Relaxed structures: Ga3Al2P4Sb

Biaxial strain was applied to Ga3Al2P4Sb in the (001) plane. Positive strain is tensile. Indices refer to the conventional cell of the ordered crystal (Imm2). On the tetragonal axes of the simpler crystal in which Al and Ga aren't told apart, (001) is of the type {001}. The atoms and the rest of the lattice relaxed, so that the only stress is the imposed one.

Ga3Al2P4Sb (Imm2), relaxed in HSE06 (VASP):
{"group": "Imm2", "cell": {"a": 3.96, "b": 3.963, "c": 28.013}, "sites": [["Al", "2a", 0, 0, 0.1908], ["Al", "2a", 0, 0, 0.4045], ["Ga", "2a", 0, 0, 0.5952], ["Ga", "2a", 0, 0, 0.8093], ["Ga", "2a", 0, 0, 0.9998], ["P", "2b", 0, 0.5, 0.1433], ["P", "2b", 0, 0.5, 0.3571], ["P", "2b", 0, 0.5, 0.5476], ["P", "2b", 0, 0.5, 0.952], ["Sb", "2b", 0, 0.5, 0.7505]]}

Ga3Al2P4Sb (Imm2), relaxed in PBEsol (VASP):
{"group": "Imm2", "cell": {"a": 3.951, "b": 3.955, "c": 27.893}, "sites": [["Al", "2b", 0, 0.5, 0.1905], ["Al", "2b", 0, 0.5, 0.4047], ["Ga", "2b", 0, 0.5, 0.5949], ["Ga", "2b", 0, 0.5, 0.8095], ["Ga", "2b", 0, 0.5, 0.9999], ["P", "2a", 0, 0, 0.1428], ["P", "2a", 0, 0, 0.3571], ["P", "2a", 0, 0, 0.5475], ["P", "2a", 0, 0, 0.9523], ["Sb", "2a", 0, 0, 0.7507]]}

Ga3Al2P4Sb (Imm2), +1.5% biaxial strain in the (001) plane, relaxed in HSE06 (VASP):
{"group": "Imm2", "cell": {"a": 4.02, "b": 4.023, "c": 27.628}, "sites": [["Al", "2a", 0, 0, 0.1907], ["Al", "2a", 0, 0, 0.4046], ["Ga", "2a", 0, 0, 0.5951], ["Ga", "2a", 0, 0, 0.8094], ["Ga", "2a", 0, 0, 0.9997], ["P", "2b", 0, 0.5, 0.1432], ["P", "2b", 0, 0.5, 0.3574], ["P", "2b", 0, 0.5, 0.5475], ["P", "2b", 0, 0.5, 0.9519], ["Sb", "2b", 0, 0.5, 0.7505]]}

Ga3Al2P4Sb (Imm2), +1.5% biaxial strain in the (001) plane, relaxed in PBEsol (VASP):
{"group": "Imm2", "cell": {"a": 4.01, "b": 4.014, "c": 27.484}, "sites": [["Al", "2b", 0, 0.5, 0.1903], ["Al", "2b", 0, 0.5, 0.4048], ["Ga", "2b", 0, 0.5, 0.5948], ["Ga", "2b", 0, 0.5, 0.8097], ["Ga", "2b", 0, 0.5, 0.9999], ["P", "2a", 0, 0, 0.1427], ["P", "2a", 0, 0, 0.3575], ["P", "2a", 0, 0, 0.5474], ["P", "2a", 0, 0, 0.9522], ["Sb", "2a", 0, 0, 0.7507]]}

Ga3Al2P4Sb (Imm2), +1.5% biaxial strain in the (001) plane, relaxed in r2SCAN (VASP):
{"group": "Imm2", "cell": {"a": 4.018, "b": 4.02, "c": 27.575}, "sites": [["Al", "2a", 0, 0, 0.1905], ["Al", "2a", 0, 0, 0.4047], ["Ga", "2a", 0, 0, 0.5949], ["Ga", "2a", 0, 0, 0.8096], ["Ga", "2a", 0, 0, 0.9998], ["P", "2b", 0, 0.5, 0.143], ["P", "2b", 0, 0.5, 0.3575], ["P", "2b", 0, 0.5, 0.5474], ["P", "2b", 0, 0.5, 0.952], ["Sb", "2b", 0, 0.5, 0.7506]]}

Ga3Al2P4Sb (Imm2), +3% biaxial strain in the (001) plane, relaxed in HSE06 (VASP):
{"group": "Imm2", "cell": {"a": 4.079, "b": 4.082, "c": 27.236}, "sites": [["Al", "2b", 0, 0.5, 0.1906], ["Al", "2b", 0, 0.5, 0.4047], ["Ga", "2b", 0, 0.5, 0.595], ["Ga", "2b", 0, 0.5, 0.8095], ["Ga", "2b", 0, 0.5, 0.9996], ["P", "2a", 0, 0, 0.1432], ["P", "2a", 0, 0, 0.3577], ["P", "2a", 0, 0, 0.5474], ["P", "2a", 0, 0, 0.9518], ["Sb", "2a", 0, 0, 0.7505]]}

Ga3Al2P4Sb (Imm2), +3% biaxial strain in the (001) plane, relaxed in PBEsol (VASP):
{"group": "Imm2", "cell": {"a": 4.069, "b": 4.073, "c": 27.061}, "sites": [["Al", "2a", 0, 0, 0.1902], ["Al", "2a", 0, 0, 0.4049], ["Ga", "2a", 0, 0, 0.5947], ["Ga", "2a", 0, 0, 0.8099], ["Ga", "2a", 0, 0, 0.9998], ["P", "2b", 0, 0.5, 0.1426], ["P", "2b", 0, 0.5, 0.3578], ["P", "2b", 0, 0.5, 0.5473], ["P", "2b", 0, 0.5, 0.9521], ["Sb", "2b", 0, 0.5, 0.7507]]}

Ga3Al2P4Sb (Imm2), +3% biaxial strain in the (001) plane, relaxed in r2SCAN (VASP):
{"group": "Imm2", "cell": {"a": 4.077, "b": 4.079, "c": 27.177}, "sites": [["Al", "2a", 0, 0, 0.1904], ["Al", "2a", 0, 0, 0.4048], ["Ga", "2a", 0, 0, 0.5948], ["Ga", "2a", 0, 0, 0.8097], ["Ga", "2a", 0, 0, 0.9997], ["P", "2b", 0, 0.5, 0.143], ["P", "2b", 0, 0.5, 0.3578], ["P", "2b", 0, 0.5, 0.5474], ["P", "2b", 0, 0.5, 0.9519], ["Sb", "2b", 0, 0.5, 0.7505]]}

Ga3Al2P4Sb (Imm2), +4.5% biaxial strain in the (001) plane, relaxed in HSE06 (VASP):
{"group": "Imm2", "cell": {"a": 4.139, "b": 4.142, "c": 26.834}, "sites": [["Al", "2b", 0, 0.5, 0.1905], ["Al", "2b", 0, 0.5, 0.4048], ["Ga", "2b", 0, 0.5, 0.5949], ["Ga", "2b", 0, 0.5, 0.8097], ["Ga", "2b", 0, 0.5, 0.9995], ["P", "2a", 0, 0, 0.1431], ["P", "2a", 0, 0, 0.358], ["P", "2a", 0, 0, 0.5473], ["P", "2a", 0, 0, 0.9517], ["Sb", "2a", 0, 0, 0.7504]]}

Ga3Al2P4Sb (Imm2), +4.5% biaxial strain in the (001) plane, relaxed in PBEsol (VASP):
{"group": "Imm2", "cell": {"a": 4.128, "b": 4.132, "c": 26.623}, "sites": [["Al", "2b", 0, 0.5, 0.19], ["Al", "2b", 0, 0.5, 0.4051], ["Ga", "2b", 0, 0.5, 0.5946], ["Ga", "2b", 0, 0.5, 0.8101], ["Ga", "2b", 0, 0.5, 0.9997], ["P", "2a", 0, 0, 0.1425], ["P", "2a", 0, 0, 0.3582], ["P", "2a", 0, 0, 0.5472], ["P", "2a", 0, 0, 0.952], ["Sb", "2a", 0, 0, 0.7506]]}

Ga3Al2P4Sb (Imm2), +4.5% biaxial strain in the (001) plane, relaxed in r2SCAN (VASP):
{"group": "Imm2", "cell": {"a": 4.136, "b": 4.139, "c": 26.772}, "sites": [["Al", "2a", 0, 0, 0.1902], ["Al", "2a", 0, 0, 0.405], ["Ga", "2a", 0, 0, 0.5947], ["Ga", "2a", 0, 0, 0.8098], ["Ga", "2a", 0, 0, 0.9996], ["P", "2b", 0, 0.5, 0.1429], ["P", "2b", 0, 0.5, 0.3582], ["P", "2b", 0, 0.5, 0.5473], ["P", "2b", 0, 0.5, 0.9518], ["Sb", "2b", 0, 0.5, 0.7505]]}

Ga3Al2P4Sb (Imm2), +4.5% biaxial strain in the (001) plane, other dimensions held, relaxed in HSE06 (VASP):
{"group": "Imm2", "cell": {"a": 4.139, "b": 4.142, "c": 28.012}, "sites": [["Al", "2a", 0, 0, 0.191], ["Al", "2a", 0, 0, 0.4046], ["Ga", "2a", 0, 0, 0.5952], ["Ga", "2a", 0, 0, 0.8091], ["Ga", "2a", 0, 0, 0.9996], ["P", "2b", 0, 0.5, 0.1434], ["P", "2b", 0, 0.5, 0.3574], ["P", "2b", 0, 0.5, 0.5475], ["P", "2b", 0, 0.5, 0.9517], ["Sb", "2b", 0, 0.5, 0.7504]]}

Ga3Al2P4Sb (Imm2), +4.5% biaxial strain in the (001) plane, other dimensions held, relaxed in PBEsol (VASP):
{"group": "Imm2", "cell": {"a": 4.128, "b": 4.132, "c": 27.893}, "sites": [["Al", "2b", 0, 0.5, 0.1906], ["Al", "2b", 0, 0.5, 0.4048], ["Ga", "2b", 0, 0.5, 0.5949], ["Ga", "2b", 0, 0.5, 0.8094], ["Ga", "2b", 0, 0.5, 0.9998], ["P", "2a", 0, 0, 0.1429], ["P", "2a", 0, 0, 0.3575], ["P", "2a", 0, 0, 0.5474], ["P", "2a", 0, 0, 0.952], ["Sb", "2a", 0, 0, 0.7506]]}

Ga3Al2P4Sb (Imm2), +4.5% biaxial strain in the (001) plane, other dimensions held, relaxed in r2SCAN (VASP):
{"group": "Imm2", "cell": {"a": 4.136, "b": 4.139, "c": 27.961}, "sites": [["Al", "2b", 0, 0.5, 0.1907], ["Al", "2b", 0, 0.5, 0.4047], ["Ga", "2b", 0, 0.5, 0.595], ["Ga", "2b", 0, 0.5, 0.8093], ["Ga", "2b", 0, 0.5, 0.9997], ["P", "2a", 0, 0, 0.1432], ["P", "2a", 0, 0, 0.3576], ["P", "2a", 0, 0, 0.5474], ["P", "2a", 0, 0, 0.9518], ["Sb", "2a", 0, 0, 0.7505]]}
